Relaxed structures: CoNiGe2

One point defect at a time was put into CoNiGe2: Co vacancy; Ni-on-Co antisite; Ge vacancy (site 2 of 2). The perfect cell has 32 atoms. Its lattice was held, and the atoms relaxed.

CoNiGe2 (Pmn21), relaxed in PBE:
{"group": "Pmn2_1", "cell": {"a": 3.39, "b": 5.334, "c": 5.957}, "sites": [["Co", "2a", 0, 0.7539, 0.8036], ["Ge", "2a", 0, 0.4402, 0.0815], ["Ge", "2a", 0, 0.945, 0.42], ["Ni", "2a", 0, 0.2557, 0.6949]]}

A neutral Co vacancy in CoNiGe2 (Pmn21), 32-atom cell, relaxed in PBE:
31
Lattice="0 5.3338 5.9572 0 -5.3338 5.9572 6.7791 -5.3338 0" pbc="T T T"
Ge 3.395 -3.002 0.5
Ni 1.695 -1.383 1.175
Co 5.133 -4.03 1.797
Ge 0.048 -0.246 2.472
Ge 5.056 -2.38 3.419
Ge 1.695 -2.289 3.491
Ni 3.323 -3.969 4.172
Ni 0.013 1.378 4.152
Co 3.522 -6.667 4.798
Co 6.691 -6.632 4.789
Co 3.477 -1.298 4.789
Co 6.647 -1.334 4.798
Ge 1.695 -5.216 5.388
Ge 5.077 -4.993 5.495
Ge 1.695 0.27 5.457
Ge 5.091 0.341 5.495
Ge 0.05 -2.959 6.462
Ge 3.34 -2.959 6.462
Ge 6.774 -3.002 6.457
Ni 5.078 -6.693 7.112
Ni 1.695 -1.364 7.127
Ni 5.09 -1.359 7.112
Co 5.036 -4.03 7.754
Co 1.695 1.319 7.791
Ge 3.342 -5.58 8.429
Ge 6.775 -5.627 8.466
Ge 3.393 -0.293 8.466
Ge 1.695 -2.351 9.422
Ge 5.112 -2.38 9.376
Ni 3.376 -3.956 10.109
Ni 0.066 1.365 10.13

A neutral Ni-on-Co antisite in CoNiGe2 (Pmn21), 32-atom cell, relaxed in PBE:
32
Lattice="0 5.3338 5.9572 0 -5.3338 5.9572 6.7791 -5.3338 0" pbc="T T T"
Ge 3.375 -2.984 0.492
Ni 1.695 -1.347 1.175
Co 5.084 -4.031 1.795
Ge 6.759 -5.639 2.508
Ge 5.086 -2.393 3.431
Ge 1.695 -2.302 3.498
Ni 3.346 -3.969 4.139
Ni 0.046 1.366 4.135
Co 3.497 -6.65 4.797
Co 6.688 -6.641 4.787
Co 3.48 -1.307 4.787
Co 6.672 -1.316 4.797
Ge 1.695 -5.123 5.428
Ge 5.088 -4.991 5.484
Ge 1.695 0.244 5.473
Ge 5.081 0.343 5.484
Ge 6.771 -8.312 6.429
Ge 3.398 -2.978 6.429
Ge 0.014 2.35 6.449
Ni 5.086 -6.693 7.101
Ni 1.695 -1.379 7.128
Ni 5.082 -1.359 7.101
Ni 1.695 -4.004 7.801
Co 5.084 -4.031 7.752
Co 1.695 1.325 7.788
Ge 3.41 -5.639 8.465
Ge 0.002 -0.297 8.455
Ge 3.388 -0.297 8.455
Ge 5.083 -2.393 9.388
Ge 1.695 -2.289 9.49
Ni 3.344 -3.968 10.092
Ni 0.044 1.365 10.096
